Computed properties of Zr2Ti2Mg3Cd (I4mm)

This crystal was built from ZrTiCd2 (P4mm; itself made from ZrCd by substitution) by replacing 75% of the Cd by Mg in an ordered pattern.

The geometry is from PBEsol (VASP, 450 eV cutoff) under symmetry constraints. Single-point runs followed with r2SCAN (VASP). Values from the machine-learned potential MACE-MPA-0 follow a separate relaxation.

Computing times, on virtual CPUs of a shared server
Method | k-points | One run
PBEsol (VASP) | 9×9×9 | 3.9 min on 1 CPU
r2SCAN (VASP) | 9×9×9 | 2.5 min on 4 CPUs
MACE-MPA-0 | n/a | under 1 s on 1 CPU
One run is the wall time to compute the 8-atom cell from scratch, at fixed geometry with those k-points, plus any analysis of its bands, orbitals and charges, which differs between methods.

The density of states is a broadened average over interpolated bands, and can be 20% or more from the value at the Fermi level itself.

Property | PBEsol | MACE-MPA-0 | r2SCAN
Formation energy (eV/atom) | −0.032 | −0.038 | n/a
Volume per atom (Å³) | 20.22 | 20.99 | n/a
Bulk modulus (GPa) | n/a | 57 | n/a
Density of states within 0.4 eV of E_F (states/eV per atom) | 0.75 | n/a | 0.67

It has no band gap in PBEsol, and the states at the Fermi level are mainly Ti d and Zr d.

At 0 K, MACE-MPA-0 finds no imaginary vibration in a supercell of 32 atoms. Its PBEsol energy of mixing from ZrTiCd2 and ZrTiMg2 in the P4mm structure is −26 meV/atom.

The crystal is tetragonal (I4mm). Its primitive cell in POSCAR format:
Zr2Ti2Mg3Cd
1.0
-2.9617 2.9617 0
-2.9617 -2.9617 0
2.9617 0 9.2204
Ti Zr Mg Cd
2 2 3 1
Direct
0.44 0.44 0.88
0.94 0.94 0.88
0.0537 0.5537 0.1073
0.5521 0.0521 0.1042
0.19 0.19 0.3801
0.69 0.69 0.3801
0.3173 0.8173 0.6346
0.8169 0.3169 0.6337